Triclinic CrSb2F12 from first principles

CrSb2F12 was derived from MnSb2F12 (P-1) by replacing Mn by Cr.

Method
r2SCAN+rVV10: meta-GGA DFT (VASP), gave the structure
HSE06: hybrid DFT (VASP), at the r2SCAN+rVV10 geometry
rev-vdW-DF2: plane-wave DFT (VASP), relaxed for itself

Computing times, on virtual CPUs of a shared Intel Xeon server
Method | k-points | One run
r2SCAN+rVV10 (VASP) | 6×5×3 | 8.8 min on 16 CPUs
rev-vdW-DF2 (VASP) | 6×5×3 | 14 min on 16 CPUs
HSE06 (VASP) | 3×3×2 | 6.3 min on 16 CPUs
One run is the wall time to compute the 15-atom cell from scratch, at fixed geometry with those k-points, plus any analysis of its bands, orbitals and charges, which differs between methods.

The spins were started parallel, and another order may lie lower.

Structure
{"space_group": "P-1 (No. 2)", "abc_angstrom": [4.955, 5.352, 8.465], "angles": [75.47, 88.98, 64.28], "sites": [["F", "2i", 0.8128, 0.2437, 0.2191], ["F", "2i", 0.1902, 0.7604, 0.1242], ["F", "2i", 0.27, 0.2385, 0.3702], ["F", "2i", 0.1934, 0.765, 0.4345], ["F", "2i", 0.3512, 0.2194, 0.7086], ["F", "2i", 0.2963, 0.2511, 0.0437], ["Cr", "1g", 0, 0.5, 0.5], ["Sb", "2i", 0.227, 0.0172, 0.2262]]}

Properties
Band gap (eV): r2SCAN+rVV10 gives 0.53, HSE06 gives 2.10, rev-vdW-DF2 gives 0.00
Formation energy (eV/atom): r2SCAN+rVV10 gives −2.574, rev-vdW-DF2 gives −2.323
Spin moment per atom (μB): r2SCAN+rVV10 gives 0.27, HSE06 gives 0.27, rev-vdW-DF2 gives 0.27
Volume per atom (Å³): r2SCAN+rVV10 gives 12.98, rev-vdW-DF2 gives 13.53

In r2SCAN+rVV10 the valence edge is mainly Cr d; the conduction edge is mainly F p and Sb s. Local-orbital LDA in the program CP2K has no result, as it failed a test of convergence. mBJ in the program VASP has no result, as it failed a test of convergence.